Relaxed structures: Fe8PtNi3

In Fe8PtNi3, every Pt atom was replaced by Co or Cu. Each began in the structure of Fe8PtNi3, and the atoms and the lattice relaxed within its symmetry.

Fe8PtNi3 (P-3m1), spin-polarized, unstable to distortion according to a learned potential, relaxed in r2SCAN (GPAW):
{"group": "P-3m1", "cell": {"a": 2.622, "c": 24.701}, "sites": [["Fe", "2d", "1/3", "2/3", 0.164], ["Fe", "2d", "1/3", "2/3", 0.4098], ["Fe", "2d", "1/3", "2/3", 0.6751], ["Fe", "2d", "1/3", "2/3", 0.9196], ["Ni", "1a", 0, 0, 0], ["Ni", "2c", 0, 0, 0.2442], ["Pt", "1b", 0, 0, 0.5]]}

Fe8CuNi3 (P-3m1), spin-polarized, unstable to distortion according to a learned potential, relaxed in r2SCAN (GPAW):
{"group": "P-3m1", "cell": {"a": 2.551, "c": 24.98}, "sites": [["Cu", "1b", 0, 0, 0.5], ["Fe", "2d", "1/3", "2/3", 0.1663], ["Fe", "2d", "1/3", "2/3", 0.4146], ["Fe", "2d", "1/3", "2/3", 0.6713], ["Fe", "2d", "1/3", "2/3", 0.9189], ["Ni", "1a", 0, 0, 0], ["Ni", "2c", 0, 0, 0.2473]]}
